Hf6Rh8NiPt (I4/mmm)

Hf6Rh8NiPt was derived from Ti3Rh4Pd (P4/mmm) by replacing Pd by Ni, then replacing Ti by Hf, then replacing 50% of the Ni by Pt in an ordered pattern.

Method
VASP relaxed the cell in r2SCAN, with PBE PAW potentials (Ni, Rh_pv, Hf_pv, Pt), a 450 eV cutoff, Gaussian smearing of 0.1 eV. A copy was also relaxed with PBEsol (VASP) and the machine-learned potential MACE-MPA-0.

Computing times, on virtual CPUs of a shared AMD EPYC server
Method | k-points | One run
r2SCAN (VASP) | 5×5×5 | not given
r2SCAN (GPAW) | 5×5×5 | 26 min on 8 CPUs
PBEsol (VASP) | 5×5×5 | not given
r2SCAN-L (VASP) | 5×5×5 | not given
MACE-MPA-0 | n/a | under 1 s on 1 CPU
One run is the wall time to compute the 16-atom cell from scratch, at fixed geometry with those k-points, plus any analysis of its bands, orbitals and charges, which differs between methods.

The properties listed below are for a state with no moment on Ni. The density of states is a broadened average over interpolated bands, and can be 20% or more from the value at the Fermi level itself.

Properties
Property | Method and value
Formation energy (eV/atom) | r2SCAN gives −0.848, PBEsol gives −0.787, MACE-MPA-0 gives −0.802
Volume per atom (Å³) | r2SCAN gives 16.06, PBEsol gives 15.78, MACE-MPA-0 gives 16.32
Density of states within 0.4 eV of E_F (states/eV per atom) | r2SCAN gives 0.48, PBEsol gives 0.53

It has no band gap in r2SCAN.

Stability
At 0 K, MACE-MPA-0 finds it unstable against strain. Its r2SCAN energy of mixing from Hf3Rh4Ni and Hf3Rh4Pt in the P4/mmm structure is −13 meV/atom.

Structure
The crystal is tetragonal (I4/mmm). Its primitive cell in fractional coordinates:
a, b, c = 6.247, 6.247, 7.93 Å; α, β, γ = 66.8°, 66.8°, 90°
Hf 0 0 0
Hf 0.5 0.5 0
Hf 0.25 0.25 0.5
Hf 0.75 0.75 0.5
Hf 0.5304 0.0304 0.9391
Hf 0.9696 0.4696 0.0609
Rh 0.3512 0.8512 0.7605
Rh 0.8883 0.3883 0.7605
Rh 0.6117 0.1117 0.2395
Rh 0.1488 0.6488 0.2395
Rh 0.3512 0.3883 0.7605
Rh 0.8883 0.8512 0.7605
Rh 0.6117 0.6488 0.2395
Rh 0.1488 0.1117 0.2395
Pt 0.75 0.25 0.5
Ni 0.25 0.75 0.5